Relaxed structures: ScIn4N5

Films of ScIn4N5 with (010) faces were cut to different thicknesses. Each has the bulk's composition, and bare surfaces. Indices refer to the conventional cell of the ordered crystal (Cm). On the cubic axes of the simpler crystal in which Sc and In aren't told apart, (010) is of the type {110}. The in-plane lattice was held at the bulk's, and all atoms relaxed.

ScIn4N5 (Cm), relaxed in PBEsol:
{"group": "Cm", "cell": {"a": 11.622, "b": 3.513, "c": 8.576, "beta": 119.67}, "sites": [["In", "2a", 0.0987, 0.5, 0.396], ["In", "2a", 0.2015, 0, 0.8015], ["In", "2a", 0.2973, 0.5, 0.198], ["In", "2a", 0.4017, 0, 0.6034], ["N", "2a", 0.0019, 0, 0.7585], ["N", "2a", 0.0938, 0.5, 0.1402], ["N", "2a", 0.1992, 0, 0.5485], ["N", "2a", 0.3063, 0.5, 0.9519], ["N", "2a", 0.3987, 0, 0.3504], ["Sc", "2a", 0.0011, 0, 0.0015]]}

ScIn4N5 (Cm), relaxed in r2SCAN+D3(BJ)-ATM:
{"group": "Cm", "cell": {"a": 11.631, "b": 3.516, "c": 8.584, "beta": 119.64}, "sites": [["In", "2a", 0.0984, 0.5, 0.3969], ["In", "2a", 0.2024, 0, 0.8018], ["In", "2a", 0.2987, 0.5, 0.1987], ["In", "2a", 0.4011, 0, 0.6036], ["N", "2a", 0.1012, 0.5, 0.6496], ["N", "2a", 0.1942, 0, 0.0483], ["N", "2a", 0.3008, 0.5, 0.4513], ["N", "2a", 0.4057, 0, 0.859], ["N", "2a", 0.4984, 0.5, 0.2421], ["Sc", "2a", 0.4991, 0.5, 0.9986]]}

The (010) surface of ScIn4N5 (Cm), 3.5 Å film, relaxed in HSE06:
20
Lattice="10.4947 -0.0021 0 -2.3136 8.2642 0 0 0 14.7565" pbc="T T F"
N 5.161 5.43 6.102
N 9.515 0.396 6.331
In 5.551 7.438 6.293
In 9.437 2.435 6.457
Sc 3.767 4.043 6.593
N 7.475 2.923 6.733
N 0.347 3.92 6.759
N 4.105 2.083 6.85
In 6.979 4.851 6.963
In 6.046 1.59 7.277
In -0.359 5.723 7.48
In 2.888 0.72 7.794
N 8.195 6.214 7.906
N 1.071 7.057 8.024
N 4.438 8.051 7.997
Sc 7.858 8.174 8.163
In 3.033 6.569 8.299
N 3.111 4.529 8.425
In 1.461 3.307 8.464
N 1.071 1.299 8.655

The (010) surface of ScIn4N5 (Cm), 3.5 Å film, relaxed in PBEsol:
20
Lattice="10.4856 0.0002 0 -2.3098 8.2591 0 0 0 14.7565" pbc="T T F"
N 5.144 5.392 6.183
N 9.465 0.393 6.288
In 5.511 7.419 6.294
In 9.414 2.434 6.497
Sc 3.689 4.051 6.595
N 0.396 3.89 6.679
N 4.157 2.138 6.863
In 6.936 4.853 7.133
N 7.572 2.945 7.276
In -0.344 5.719 7.329
In 6.054 1.589 7.428
N 1.175 7.074 7.48
In 2.848 0.723 7.623
N 8.245 6.268 7.894
N 4.484 8.02 8.077
Sc 7.777 8.18 8.162
In 3.017 6.563 8.259
In 1.423 3.289 8.463
N 3.067 4.523 8.469
N 1.056 1.262 8.574

The (010) surface of ScIn4N5 (Cm), 3.5 Å film, relaxed in r2SCAN:
20
Lattice="10.5234 -0.0025 0 -2.3203 8.2857 0 0 0 14.7565" pbc="T T F"
N 5.166 5.411 6.174
N 9.489 0.394 6.285
In 5.523 7.442 6.281
In 9.451 2.441 6.472
Sc 3.712 4.059 6.601
N 0.392 3.902 6.69
N 4.172 2.135 6.862
In 6.967 4.869 7.114
N 7.59 2.952 7.209
In -0.344 5.738 7.336
In 6.078 1.594 7.421
N 1.168 7.096 7.547
In 2.865 0.727 7.642
N 8.274 6.277 7.895
N 4.494 8.044 8.067
Sc 7.813 8.2 8.155
In 3.029 6.585 8.284
In 1.422 3.3 8.476
N 3.067 4.538 8.471
N 1.065 1.269 8.582

The (010) surface of ScIn4N5 (Cm), 3.5 Å film, relaxed in r2SCAN+D3(BJ)-ATM:
20
Lattice="10.4979 -0.002 0 -2.3142 8.2665 0 0 0 14.7565" pbc="T T F"
N 5.121 5.403 6.17
In 5.509 7.431 6.25
N 9.479 0.389 6.261
In 9.461 2.437 6.455
Sc 3.672 4.044 6.607
N 0.425 3.901 6.694
N 4.152 2.124 6.872
N 7.573 2.944 7.121
In 6.94 4.857 7.08
In 6.069 1.59 7.402
In -0.337 5.724 7.354
N 1.167 7.078 7.636
In 2.848 0.725 7.677
N 8.244 6.256 7.884
N 4.517 8.033 8.063
Sc 7.764 8.176 8.149
In 3.055 6.571 8.301
In 1.417 3.298 8.507
N 3.073 4.523 8.495
N 1.029 1.271 8.587

The (010) surface of ScIn4N5 (Cm), 5.3 Å film, relaxed in HSE06:
30
Lattice="10.4947 -0.0021 0 -2.3136 8.2642 0 0 0 16.513" pbc="T T F"
N 0.025 3.712 6.437
N 1.169 7.024 6.434
N 4.518 2.265 6.54
Sc 3.999 4.176 6.515
N 9.319 0.388 6.579
In 3.12 0.776 6.647
N 5.602 5.339 6.56
In 8.951 2.399 6.667
In -0.404 5.711 6.663
In 5.412 7.375 6.684
N 1.695 1.188 8.257
In 5.757 1.778 8.257
N 7.559 2.921 8.257
In 1.19 3.266 8.257
N 2.881 4.565 8.257
In 6.902 4.948 8.257
N 8.69 6.187 8.257
In 2.341 6.632 8.257
N 4.007 7.959 8.257
Sc 8.191 8.223 8.257
In 8.951 2.399 9.846
In -0.404 5.711 9.85
In 5.412 7.375 9.829
N 9.319 0.388 9.934
In 3.12 0.776 9.866
N 4.518 2.265 9.973
Sc 3.999 4.176 9.998
N 5.602 5.339 9.953
N 0.025 3.712 10.076
N 1.169 7.024 10.079

The (010) surface of ScIn4N5 (Cm), 5.3 Å film, relaxed in PBEsol:
30
Lattice="10.4856 0.0002 0 -2.3098 8.2591 0 0 0 16.513" pbc="T T F"
N 0.057 3.701 6.407
N 1.193 7.012 6.403
N 4.504 2.289 6.534
Sc 3.955 4.192 6.497
N 9.329 0.377 6.571
In 3.124 0.774 6.65
N 5.579 5.326 6.56
In 8.96 2.395 6.675
In -0.394 5.703 6.669
In 5.408 7.37 6.694
N 1.688 1.174 8.257
In 5.733 1.802 8.257
N 7.552 2.925 8.257
In 1.19 3.258 8.257
N 2.877 4.566 8.257
In 6.882 4.95 8.257
N 8.68 6.181 8.257
In 2.334 6.634 8.257
N 3.994 7.976 8.257
Sc 8.184 8.211 8.257
In 8.96 2.395 9.838
In -0.394 5.703 9.844
In 5.408 7.37 9.819
N 9.329 0.377 9.942
In 3.124 0.774 9.863
N 4.504 2.289 9.979
Sc 3.955 4.192 10.016
N 5.579 5.326 9.953
N 0.057 3.701 10.106
N 1.193 7.012 10.11

The (010) surface of ScIn4N5 (Cm), 5.3 Å film, relaxed in r2SCAN:
30
Lattice="10.5234 -0.0025 0 -2.3203 8.2857 0 0 0 16.513" pbc="T T F"
N 0.041 3.717 6.422
N 1.185 7.038 6.419
N 4.529 2.282 6.535
Sc 3.988 4.195 6.495
N 9.35 0.383 6.573
In 3.131 0.778 6.639
N 5.609 5.346 6.558
In 8.979 2.405 6.659
In -0.404 5.725 6.656
In 5.421 7.393 6.679
N 1.7 1.183 8.257
In 5.767 1.792 8.257
N 7.581 2.931 8.257
In 1.195 3.27 8.257
N 2.888 4.577 8.257
In 6.916 4.963 8.257
N 8.714 6.201 8.257
In 2.346 6.65 8.257
N 4.013 7.987 8.257
Sc 8.213 8.24 8.257
In 5.421 7.393 9.834
N 9.35 0.383 9.94
In 3.131 0.778 9.874
In 8.979 2.405 9.854
In -0.404 5.725 9.857
N 4.529 2.282 9.978
Sc 3.988 4.195 10.018
N 5.609 5.346 9.955
N 0.041 3.717 10.091
N 1.185 7.038 10.094

The (010) surface of ScIn4N5 (Cm), 5.3 Å film, relaxed in r2SCAN+D3(BJ)-ATM:
30
Lattice="10.4979 -0.002 0 -2.3142 8.2665 0 0 0 16.513" pbc="T T F"
N 0.047 3.706 6.419
N 1.187 7.019 6.415
N 4.52 2.279 6.532
Sc 3.972 4.189 6.491
N 9.33 0.381 6.571
In 3.123 0.776 6.636
N 5.596 5.333 6.555
In 8.956 2.4 6.658
In -0.404 5.711 6.655
In 5.404 7.378 6.677
N 1.699 1.177 8.257
In 5.75 1.792 8.257
N 7.564 2.926 8.257
In 1.193 3.26 8.257
N 2.882 4.566 8.257
In 6.896 4.953 8.257
N 8.695 6.184 8.257
In 2.339 6.635 8.257
N 4.003 7.972 8.257
Sc 8.193 8.219 8.257
In 5.404 7.378 9.836
N 9.33 0.381 9.942
In 3.123 0.776 9.877
In 8.956 2.4 9.855
In -0.404 5.711 9.858
N 4.52 2.279 9.981
Sc 3.972 4.189 10.022
N 5.596 5.333 9.958
N 0.047 3.706 10.094
N 1.187 7.019 10.098

The (010) surface of ScIn4N5 (Cm), 7.0 Å film, relaxed in HSE06:
40
Lattice="10.4947 -0.0021 0 -2.3136 8.2642 0 0 0 18.2695" pbc="T T F"
N 0.043 3.733 6.44
Sc 3.999 4.161 6.491
N 5.599 5.33 6.539
N 1.186 7.031 6.478
N 9.331 0.388 6.609
N 4.497 2.246 6.57
In 8.986 2.401 6.698
In -0.392 5.726 6.738
In 5.434 7.366 6.725
In 3.085 0.766 6.759
In 6.953 4.945 8.134
In 5.787 1.712 8.168
N 7.567 2.903 8.215
In 1.191 3.304 8.224
N 2.939 4.543 8.242
N 8.692 6.22 8.241
In 2.356 6.609 8.24
N 1.674 1.213 8.294
N 4.053 7.91 8.263
Sc 8.172 8.245 8.272
N 9.343 0.41 10.028
N 4.602 2.089 10.028
In 8.76 2.476 10.03
N -0.038 3.779 10.006
Sc 4.081 4.114 9.998
N 5.765 5.344 9.975
In 5.282 7.435 10.045
In 2.862 0.814 10.135
In -0.617 5.845 10.101
N 1.162 7.036 10.055
In 6.012 1.593 11.532
In 1.343 3.235 11.544
In 7.176 4.897 11.511
In 2.582 6.534 11.571
N 1.508 1.199 11.731
N 2.927 4.521 11.66
N 8.587 6.377 11.699
Sc 10.403 0.028 11.779
N 7.59 2.898 11.791
N 4.133 7.864 11.83

The (010) surface of ScIn4N5 (Cm), 7.0 Å film, relaxed in PBEsol:
40
Lattice="10.4856 0.0002 0 -2.3098 8.2591 0 0 0 18.2695" pbc="T T F"
N 0.078 3.725 6.414
Sc 3.954 4.174 6.472
N 5.573 5.315 6.54
N 1.21 7.02 6.455
N 9.347 0.377 6.601
N 4.478 2.268 6.572
In 9.001 2.397 6.706
In 5.437 7.361 6.733
In 3.082 0.763 6.772
In -0.381 5.72 6.752
In 6.94 4.943 8.127
In 5.773 1.723 8.163
N 7.562 2.903 8.208
In 1.192 3.302 8.231
N 2.939 4.542 8.244
N 8.68 6.221 8.244
In 2.354 6.608 8.245
N 1.662 1.207 8.305
N 4.047 7.916 8.265
Sc 8.163 8.239 8.284
N 9.337 0.412 10.025
N 4.592 2.091 10.025
In 8.752 2.479 10.024
N -0.041 3.787 10.005
Sc 4.075 4.11 9.986
N 5.75 5.336 9.965
In 5.28 7.432 10.039
In 2.852 0.814 10.142
In -0.625 5.853 10.106
N 1.164 7.032 10.061
In 6.017 1.59 11.518
In 1.349 3.231 11.536
In 7.169 4.893 11.497
In 2.603 6.526 11.564
N 1.485 1.186 11.73
N 2.949 4.506 11.668
N 8.566 6.397 11.698
Sc 10.352 0.044 11.798
N 7.607 2.891 11.815
N 4.166 7.855 11.856

The (010) surface of ScIn4N5 (Cm), 7.0 Å film, relaxed in r2SCAN:
40
Lattice="10.5234 -0.0025 0 -2.3203 8.2857 0 0 0 18.2695" pbc="T T F"
N 0.061 3.74 6.423
Sc 3.986 4.179 6.467
N 5.605 5.336 6.532
N 1.202 7.046 6.465
N 9.363 0.383 6.6
N 4.504 2.263 6.564
In 9.017 2.407 6.685
In -0.391 5.741 6.734
In 5.444 7.384 6.714
In 3.091 0.768 6.754
In 6.97 4.958 8.126
In 5.801 1.72 8.161
N 7.589 2.91 8.208
In 1.196 3.311 8.226
N 2.948 4.554 8.24
N 8.716 6.237 8.244
In 2.362 6.626 8.243
N 1.676 1.212 8.3
N 4.063 7.934 8.263
Sc 8.192 8.265 8.273
N 9.37 0.41 10.029
N 4.614 2.095 10.025
In 8.784 2.482 10.027
N -0.039 3.792 10.007
Sc 4.091 4.123 9.996
N 5.777 5.354 9.97
In 5.298 7.452 10.043
In 2.869 0.817 10.143
In -0.621 5.864 10.109
N 1.167 7.055 10.062
In 6.03 1.597 11.536
In 7.193 4.91 11.515
In 1.343 3.242 11.555
In 2.595 6.551 11.584
N 1.503 1.194 11.738
N 2.942 4.527 11.67
N 8.605 6.404 11.706
Sc 10.408 0.035 11.802
N 7.624 2.901 11.804
N 4.162 7.881 11.846

The (010) surface of ScIn4N5 (Cm), 7.0 Å film, relaxed in r2SCAN+D3(BJ)-ATM:
40
Lattice="10.4979 -0.002 0 -2.3142 8.2665 0 0 0 18.2695" pbc="T T F"
N 0.068 3.729 6.421
Sc 3.968 4.173 6.467
N 5.59 5.322 6.53
N 1.205 7.028 6.464
N 9.344 0.38 6.595
N 4.493 2.26 6.562
In 8.996 2.402 6.683
In -0.39 5.727 6.734
In 5.428 7.368 6.713
In 3.082 0.766 6.754
In 6.951 4.948 8.125
In 5.785 1.719 8.161
N 7.572 2.904 8.206
In 1.193 3.303 8.23
N 2.941 4.544 8.245
N 8.696 6.221 8.245
In 2.356 6.611 8.247
N 1.673 1.208 8.303
N 4.053 7.917 8.264
Sc 8.172 8.246 8.273
N 9.348 0.41 10.025
N 4.605 2.089 10.024
In 8.762 2.477 10.022
N -0.039 3.785 10.005
Sc 4.081 4.113 9.997
N 5.765 5.34 9.967
In 5.285 7.435 10.04
In 2.86 0.816 10.144
In -0.621 5.853 10.108
N 1.166 7.039 10.063
In 6.016 1.593 11.536
In 7.174 4.899 11.515
In 1.336 3.236 11.557
In 2.59 6.536 11.586
N 1.498 1.19 11.74
N 2.938 4.514 11.674
N 8.585 6.392 11.707
Sc 10.374 0.039 11.803
N 7.611 2.893 11.806
N 4.16 7.861 11.848
